Computed properties of Li3NbV2Co3Al3 (Imm2)

This crystal was modelled from LiNbCoAl (F-43m) by replacing 66.7% of the Nb by V in an ordered pattern.

Method
The geometry is from HSE06 (420 eV cutoff) under symmetry constraints. Values from r2SCAN and the machine-learned potential PET-OMat-S+D3(BJ) follow a separate relaxation.

Computing times, on virtual CPUs of a shared AMD EPYC server
Method | k-points | One run
HSE06 | 6×6×6 | 82 s on 4 CPUs
r2SCAN | 6×6×6 | 88 s on 1 CPU
PET-OMat-S+D3(BJ) | n/a | under 1 s on 1 CPU
One run is the wall time to compute the 12-atom cell from scratch, at fixed geometry with those k-points, plus any analysis of its bands, orbitals and charges, which differs between methods.

The properties listed below are for a state with no moment on Co.

Structure
The crystal is orthorhombic (Imm2). Its primitive cell in fractional coordinates:
a, b, c = 4.074, 5.764, 7.051 Å; α, β, γ = 65.87°, 106.79°, 90°
Li 0 0.9878 0
Li 0.3296 0.6759 0.6592
Li 0.6704 0.3351 0.3408
Al 0.5 0.7504 0
Al 0.8327 0.4174 0.6653
Al 0.1673 0.0827 0.3347
Co 0 0.5091 0
Co 0.3304 0.1661 0.6608
Co 0.6696 0.8268 0.3392
Nb 0.5 0.2509 0
V 0.833 0.9159 0.666
V 0.167 0.5819 0.334

Properties
Property | HSE06 | r2SCAN | PET-OMat-S+D3(BJ)
Band gap (eV) | 0.91 | 0.48 | n/a
Formation energy (eV/atom) | −0.159 | −0.257 | −0.334
Volume per atom (Å³) | 11.94 | 12.16 | 11.91
Bulk modulus (GPa) | n/a | n/a | 149
Shear modulus (GPa) | n/a | n/a | 96
Debye temperature from elasticity (K) | n/a | n/a | 605

In HSE06 the gap is indirect.

Stability
At 0 K, HSE06 finds no imaginary vibration at the zone centre. Its HSE06 energy of mixing from LiNbCoAl and LiVCoAl in the F-43m structure is +10 meV/atom.